Relaxed structures: Cd5S2Se3

One point defect at a time was put into Cd5S2Se3: Cd vacancy (next to 4 S); Cd vacancy (next to 4 Se). The perfect cell has 30 atoms. Its lattice was held, and the atoms relaxed.

Cd5S2Se3 (I-4m2), relaxed in r2SCAN+rVV10:
{"group": "I-4m2", "cell": {"a": 4.249, "c": 29.911}, "sites": [["Cd", "2a", 0, 0, 0], ["Cd", "4e", 0, 0, 0.1979], ["Cd", "4e", 0, 0, 0.4062], ["S", "4f", 0, 0.5, 0.0468], ["Se", "2c", 0, 0.5, 0.25], ["Se", "4f", 0, 0.5, 0.6458]]}

A neutral Cd vacancy (next to 4 S) in Cd5S2Se3 (I-4m2), 30-atom cell, relaxed in r2SCAN:
{"group": "F222", "cell": {"a": 6.038, "b": 18.114, "c": 30.07}, "sites": [["Cd", "8f", 0, 0.1648, 0.5], ["Cd", "8g", 0, 0, 0.1968], ["Cd", "8g", 0, 0, 0.4113], ["Cd", "16k", 0.0008, 0.1664, 0.303], ["Cd", "16k", 0.005, 0.1643, 0.9086], ["S", "8h", 0.25, 0.25, 0.0473], ["S", "16k", 0.2492, 0.0836, 0.9544], ["Se", "4c", 0.25, 0.25, 0.25], ["Se", "8h", 0.25, 0.25, 0.6454], ["Se", "8i", 0.25, 0.0834, 0.75], ["Se", "16k", 0.2482, 0.0828, 0.355]]}

A neutral Cd vacancy (next to 4 S) in Cd5S2Se3 (I-4m2), 30-atom cell, relaxed in PBEsol:
{"group": "F222", "cell": {"a": 5.985, "b": 17.954, "c": 29.82}, "sites": [["Cd", "8f", 0, 0.1647, 0.5], ["Cd", "8g", 0, 0, 0.1967], ["Cd", "8g", 0, 0, 0.4116], ["Cd", "16k", 0.0008, 0.1664, 0.3031], ["Cd", "16k", 0.0062, 0.1641, 0.9089], ["S", "8h", 0.25, 0.25, 0.0472], ["S", "16k", 0.247, 0.0827, 0.9552], ["Se", "4c", 0.25, 0.25, 0.25], ["Se", "8h", 0.25, 0.25, 0.6452], ["Se", "8i", 0.25, 0.0833, 0.75], ["Se", "16k", 0.248, 0.0828, 0.3552]]}

A neutral Cd vacancy (next to 4 S) in Cd5S2Se3 (I-4m2), 30-atom cell, relaxed in r2SCAN+rVV10:
{"group": "F222", "cell": {"a": 6.009, "b": 18.026, "c": 29.911}, "sites": [["Cd", "8f", 0, 0.1641, 0], ["Cd", "8g", 0, 0, 0.0876], ["Cd", "8g", 0, 0, 0.3034], ["Cd", "16k", 0.0007, 0.1665, 0.8033], ["Cd", "16k", 0.006, 0.1635, 0.4093], ["S", "8h", 0.25, 0.25, 0.5471], ["S", "16k", 0.2431, 0.0815, 0.4561], ["Se", "4d", 0.25, 0.25, 0.75], ["Se", "8h", 0.25, 0.25, 0.1447], ["Se", "8i", 0.25, 0.0835, 0.25], ["Se", "16k", 0.247, 0.0826, 0.8555]]}

A neutral Cd vacancy (next to 4 Se) in Cd5S2Se3 (I-4m2), 30-atom cell, relaxed in r2SCAN:
29
Lattice="-4.2696 -4.2696 0 4.2696 -8.5392 0 -2.1348 -2.1348 15.0351" pbc="T T T"
S -2.138 -8.537 1.412
S 2.138 -8.541 1.412
S -2.135 -4.27 1.41
Cd -2.133 -6.401 2.845
Cd -2.137 -2.138 2.845
Cd 2.135 -6.404 2.854
Se 0.006 -10.664 4.437
Se -0.006 -6.414 4.437
Se 0 -2.135 4.436
Cd -0.079 -12.808 6.039
Cd 0.079 -4.271 6.039
Cd 0 -8.539 6.089
Se -2.135 -4.27 7.543
Se -2.126 -8.686 7.643
Se 2.126 -8.392 7.643
Cd 2.057 -10.604 9.092
Cd -2.057 -6.474 9.092
Se -0.161 -10.668 10.519
Se 0.161 -6.411 10.519
Se -4.27 -6.404 10.617
Cd -0.002 -12.733 12.13
Cd -4.268 -8.614 12.13
Cd 0 -8.539 12.077
S -2.143 -12.811 13.58
S -2.126 -8.537 13.58
S -2.135 -4.27 13.579
Cd -2.135 -10.674 14.999
Cd 2.137 -10.67 14.999
Cd -2.137 -6.408 14.999

A neutral Cd vacancy (next to 4 Se) in Cd5S2Se3 (I-4m2), 30-atom cell, relaxed in PBEsol:
29
Lattice="-4.2318 -4.2318 0 4.2318 -8.4636 0 -2.1159 -2.1159 14.9099" pbc="T T T"
S -2.12 -8.462 1.399
S 2.12 -8.465 1.399
S -2.116 -4.232 1.397
Cd -2.114 -6.344 2.827
Cd 2.116 -6.348 2.838
Cd -2.118 -2.119 2.827
Se 0.007 -10.565 4.417
Se -0.007 -6.362 4.417
Se 0 -2.116 4.416
Cd -0.095 -12.694 6.008
Cd 0.095 -4.233 6.008
Cd 0 -8.464 6.069
Se -2.116 -4.232 7.486
Se -2.104 -8.659 7.627
Se 2.104 -8.268 7.627
Cd 2.031 -10.504 9.018
Cd -2.031 -6.423 9.018
Se -0.208 -10.568 10.385
Se 0.208 -6.359 10.385
Se -4.232 -6.348 10.522
Cd -0.001 -12.604 12.008
Cd -4.231 -8.555 12.008
Cd 0 -8.464 11.952
S -2.116 -4.232 13.448
S -2.126 -12.697 13.45
S -2.105 -8.462 13.45
Cd -2.116 -10.58 14.866
Cd -2.119 -6.352 14.866
Cd -2.113 -2.111 14.866

A neutral Cd vacancy (next to 4 Se) in Cd5S2Se3 (I-4m2), 30-atom cell, relaxed in r2SCAN+rVV10:
29
Lattice="-4.2488 -4.2488 0 4.2488 -8.4977 0 -2.1244 -2.1244 14.9556" pbc="T T T"
S -2.129 -8.495 1.404
S 2.129 -8.5 1.404
S -2.124 -4.249 1.402
Cd -2.123 -6.369 2.837
Cd 2.124 -6.373 2.847
Cd -2.125 -2.128 2.837
Se 0.007 -10.606 4.429
Se -0.007 -6.389 4.429
Se 0 -2.124 4.431
Cd -0.094 -12.742 6.026
Cd 0.094 -4.254 6.026
Cd 0 -8.498 6.089
Se -2.124 -4.249 7.509
Se -2.114 -8.691 7.648
Se 2.114 -8.304 7.648
Cd 2.04 -10.546 9.044
Cd -2.04 -6.45 9.044
Se -0.205 -10.612 10.419
Se 0.205 -6.383 10.419
Se -4.249 -6.373 10.555
Cd -0.004 -12.656 12.045
Cd -4.244 -8.588 12.045
Cd 0 -8.498 11.984
S -2.137 -12.75 13.493
S -2.111 -8.495 13.493
S -2.124 -4.249 13.488
Cd -2.124 -10.622 14.913
Cd -2.128 -6.376 14.911
Cd -2.121 -2.121 14.911
